Relaxed structures: SrGeSe3

One point defect at a time was put into SrGeSe3: Sr vacancy; Ge-on-Sr antisite. The perfect cell has 30 atoms. Its lattice was held, and the atoms relaxed.

SrGeSe3 (C2/m), relaxed in PBEsol (GPAW):
{"group": "C2/m", "cell": {"a": 12.216, "b": 9.391, "c": 4.703, "beta": 92.51}, "sites": [["Ge", "4g", 0, 0.3244, 0], ["Se", "4i", 0.1038, 0.5, 0.7455], ["Se", "8j", 0.1395, 0.2093, 0.2654], ["Sr", "4i", 0.2099, 0, 0.7743]]}

A neutral Sr vacancy in SrGeSe3 (C2/m), 30-atom cell, spin-polarized, relaxed in r2SCAN (VASP):
29
Lattice="6.4564 4.7341 -4.7824 6.4564 -4.7341 -4.7824 -5.6163 4.7341 -9.7279" pbc="T T T"
Sr 6.149 4.734 -17.924
Se 5.466 2.769 -15.54
Ge 7.189 1.643 -14.414
Sr 4.002 4.734 -13.478
Se 2.19 1.908 -13.412
Se 2.19 7.56 -13.412
Se 8.922 2.601 -13.215
Se 5.758 3.121 -11.138
Se 1.958 4.734 -10.921
Se -0.99 1.965 -10.758
Sr -2.677 4.734 -10.707
Se 8.321 0 -10.227
Ge 6.63 -1.579 -9.61
Ge 6.63 1.579 -9.61
Ge 0.732 3.091 -9.631
Se 4.908 0 -9.042
Sr 4.47 4.734 -8.541
Se 2.465 2.133 -8.432
Se -0.519 4.734 -8.361
Se 7.605 3.137 -8.146
Se -0.698 1.613 -6.356
Se 7.516 0 -6.22
Sr 2.423 0 -5.963
Se 4.508 -2.779 -5.87
Se 4.508 2.779 -5.87
Ge 6.265 -1.615 -4.927
Ge 6.265 1.615 -4.927
Se 4.97 0 -3.69
Se 1.148 1.597 -3.363

A neutral Sr vacancy in SrGeSe3 (C2/m), 30-atom cell, spin-polarized, relaxed in PBEsol (GPAW):
29
Lattice="6.3692 4.6955 -4.6236 6.3692 -4.6955 -4.6236 -5.5847 4.6955 -9.4647" pbc="T T T"
Sr 5.989 4.696 -17.408
Se 5.306 2.73 -15.098
Ge 7.082 1.655 -13.968
Sr 3.895 4.696 -13.096
Se 2.116 1.881 -12.953
Se -0.715 4.696 -12.985
Se 2.116 7.51 -12.953
Se 8.886 2.608 -12.821
Se 5.805 3.155 -10.897
Se 1.924 4.696 -10.642
Se -1.063 1.965 -10.474
Sr -2.677 4.696 -10.359
Se 8.31 0 -9.831
Ge 6.526 -1.55 -9.307
Ge 6.526 1.55 -9.307
Ge 0.713 3.041 -9.344
Se 4.708 0 -8.846
Sr 4.421 4.696 -8.32
Se 2.516 2.087 -8.197
Se -0.507 4.696 -8.032
Se 7.389 3.149 -7.781
Se -0.564 1.54 -6.273
Se 7.401 0 -6.108
Se 4.349 -2.738 -5.716
Sr 2.37 0 -5.741
Se 4.349 2.738 -5.716
Ge 6.168 -1.611 -4.774
Ge 6.168 1.611 -4.774
Se 1.019 1.547 -3.157

A neutral Ge-on-Sr antisite in SrGeSe3 (C2/m), 30-atom cell, relaxed in r2SCAN (VASP):
30
Lattice="6.4564 4.7341 -4.7824 6.4564 -4.7341 -4.7824 -5.6163 4.7341 -9.7279" pbc="T T T"
Se 5.385 2.749 -15.671
Se -0.503 4.734 -13.375
Sr 4.167 4.734 -13.43
Se 2.3 1.927 -13.283
Se 8.74 2.832 -13.302
Se 2.3 7.541 -13.283
Se -1.071 1.985 -10.889
Se 5.262 2.845 -10.947
Se 2.01 4.734 -10.898
Se 8.131 0 -10.685
Sr -2.924 4.734 -10.71
Ge 3.213 0 -10.099
Ge 0.639 3.074 -9.782
Ge 0.639 6.394 -9.782
Ge 6.722 1.671 -9.651
Sr 4.301 4.734 -8.569
Se 5.278 0 -8.49
Se 2.284 1.902 -8.519
Se -0.566 4.734 -8.51
Sr 10.381 0 -8.429
Se 8.24 2.773 -8.305
Se -1.195 1.889 -6.164
Se 7.674 0 -6.111
Se 4.745 -2.752 -6.036
Se 4.745 2.752 -6.036
Sr 2.825 0 -5.839
Ge 0.266 3.064 -4.869
Ge 6.418 -1.659 -4.847
Ge 6.418 1.659 -4.847
Se 1.783 1.961 -3.522

A neutral Ge-on-Sr antisite in SrGeSe3 (C2/m), 30-atom cell, relaxed in PBEsol (GPAW):
30
Lattice="6.3692 4.6955 -4.6236 6.3692 -4.6955 -4.6236 -5.5847 4.6955 -9.4647" pbc="T T T"
Se 5.195 2.699 -15.263
Ge 6.949 1.657 -14.128
Sr 4.147 4.696 -13.032
Se 8.616 2.804 -12.853
Se -0.563 4.696 -12.93
Se 2.272 1.906 -12.766
Se 2.272 7.485 -12.766
Se 5.017 2.7 -10.656
Se 1.937 4.696 -10.657
Se -1.174 1.996 -10.639
Se 8.04 0 -10.416
Sr -2.963 4.696 -10.376
Ge 3.247 0 -9.858
Ge 0.58 3.038 -9.504
Ge 6.627 1.669 -9.354
Sr 4.12 4.696 -8.347
Se 5.227 0 -8.152
Sr 10.235 0 -8.185
Se 2.246 1.892 -8.229
Se -0.636 4.696 -8.221
Se 8.204 2.736 -8.016
Se -1.352 1.995 -6.032
Se 4.688 -2.72 -5.907
Se 7.62 0 -5.926
Se 4.688 2.72 -5.907
Sr 2.845 0 -5.677
Ge 0.258 3.026 -4.731
Ge 6.357 -1.655 -4.647
Ge 6.357 1.655 -4.647
Se 1.835 1.959 -3.393
